Relaxed structures from a DFT study of GaN (P63mc) with Si on 1.39% of the N sites (6.1×10²⁰ cm⁻³); periodic array of neutral dopants, at the undoped r2SCAN lattice

They can include metastable forms, forms that only their symmetry keeps from distorting, and reference structures, such as a clean host or a free molecule. Many lattices were held, and may come from another functional.

A doped cell (72 Ga, 71 N and 1 Si atoms, net moment 1 μB), relaxed in r2SCAN on the undoped crystal's lattice:
144
Lattice="0 11.0292 0 -9.5516 5.5146 0 0 0 15.5533" pbc="T T T"
Si 0 1.838 1.912
N -3.184 7.353 1.94
N -6.368 12.867 1.94
N -4.754 4.583 1.955
N -1.62 4.67 1.952
N -6.289 7.34 1.952
N 0 7.377 1.955
N -1.642 10.048 1.952
N -4.797 10.098 1.955
N -7.931 10.185 1.952
N -3.263 12.855 1.952
N -7.909 15.563 1.952
Ga -3.162 3.664 2.596
Ga -4.724 6.411 2.598
Ga -1.598 6.49 2.598
Ga -6.389 9.178 2.596
Ga -3.229 9.157 2.598
Ga 0 9.216 2.596
Ga -4.827 11.926 2.598
Ga -7.953 12.004 2.598
Ga -6.323 14.672 2.598
Ga 0 3.923 2.717
Ga -7.746 6.31 2.717
Ga -1.806 11.825 2.717
N -3.177 3.673 4.555
N 0 3.736 4.644
N -7.908 6.404 4.644
N -4.765 6.429 4.553
N -1.594 6.446 4.553
N -6.374 9.187 4.555
N -3.193 9.183 4.553
N 0 9.198 4.555
N -4.787 11.944 4.553
N -1.644 11.918 4.644
N -7.958 11.96 4.553
N -6.358 14.698 4.553
Ga 0 1.838 5.154
Ga -4.773 4.594 5.191
Ga -1.615 4.618 5.228
Ga -6.337 7.361 5.228
Ga -3.184 7.353 5.201
Ga 0 7.356 5.191
Ga -7.937 10.133 5.228
Ga -4.779 10.108 5.191
Ga -1.6 10.079 5.228
Ga -6.368 12.867 5.201
Ga -3.215 12.876 5.228
Ga -7.951 15.594 5.228
N 0 1.838 7.125
N -4.778 4.597 7.14
N 0 7.35 7.14
N -3.184 7.353 7.147
N -4.773 10.112 7.14
N -6.368 12.867 7.147
N -1.604 4.604 7.167
N -6.354 7.359 7.167
N -7.948 10.119 7.167
N -1.594 10.096 7.167
N -3.197 12.873 7.167
N -7.958 15.61 7.167
Ga -1.591 0.92 7.769
Ga -6.36 3.672 7.791
Ga -3.193 3.682 7.792
Ga 0 3.676 7.769
Ga -7.96 6.434 7.769
Ga -4.768 6.429 7.791
Ga -1.591 6.443 7.791
Ga -6.358 9.197 7.792
Ga -3.192 9.187 7.791
Ga 0 9.18 7.792
Ga -4.783 11.943 7.791
Ga -7.96 11.957 7.791
N -6.359 3.672 9.734
N -3.191 3.68 9.731
N 0 3.681 9.722
N -7.956 6.431 9.722
N -4.768 6.428 9.734
N -1.591 6.443 9.734
N -6.361 9.195 9.731
N -3.193 9.187 9.734
N 0 9.183 9.731
N -4.784 11.943 9.734
N -1.596 11.946 9.722
N -7.96 11.958 9.734
Ga 0 1.838 10.347
Ga -4.776 4.595 10.38
Ga -1.599 4.601 10.351
Ga -6.359 7.356 10.351
Ga -3.184 7.353 10.378
Ga 0 7.353 10.38
Ga -7.953 10.116 10.351
Ga -4.776 10.11 10.38
Ga -1.594 10.101 10.351
Ga -6.368 12.867 10.378
Ga -3.192 12.87 10.351
Ga -7.958 15.616 10.351
N 0 1.838 12.298
N -4.775 4.595 12.328
N -1.609 4.608 12.292
N -6.349 7.362 12.292
N -3.184 7.353 12.326
N 0 7.353 12.328
N -7.942 10.122 12.292
N -4.776 10.11 12.328
N -1.594 10.089 12.292
N -6.368 12.867 12.326
N -3.203 12.876 12.292
N -7.958 15.604 12.292
Ga 0 3.709 12.88
Ga -7.931 6.417 12.88
Ga -1.62 11.932 12.88
Ga -6.366 3.675 12.96
Ga -3.18 3.674 12.957
Ga -4.774 6.433 12.96
Ga -1.592 6.435 12.96
Ga -6.371 9.189 12.957
Ga -3.185 9.19 12.96
Ga 0 9.195 12.957
Ga -7.959 11.95 12.96
Ga -4.777 11.948 12.96
N 0 3.738 14.8
N -7.907 6.403 14.8
N -1.645 11.918 14.8
N -6.36 3.675 14.911
N -3.17 3.669 14.915
N -4.77 6.428 14.911
N -1.59 6.442 14.911
N -6.381 9.183 14.915
N -3.192 9.189 14.911
N 0 9.207 14.915
N -4.782 11.942 14.911
N -7.962 11.956 14.911
Ga 0 1.838 15.255
Ga -7.95 4.609 15.542
Ga -4.764 4.589 15.549
Ga -1.575 4.597 15.542
Ga -6.375 7.337 15.542
Ga -3.184 7.353 15.541
Ga 0 7.366 15.549
Ga -7.977 10.112 15.542
Ga -4.787 10.104 15.549
Ga -1.602 10.124 15.542
Ga -6.368 12.867 15.541
Ga -3.177 12.852 15.542
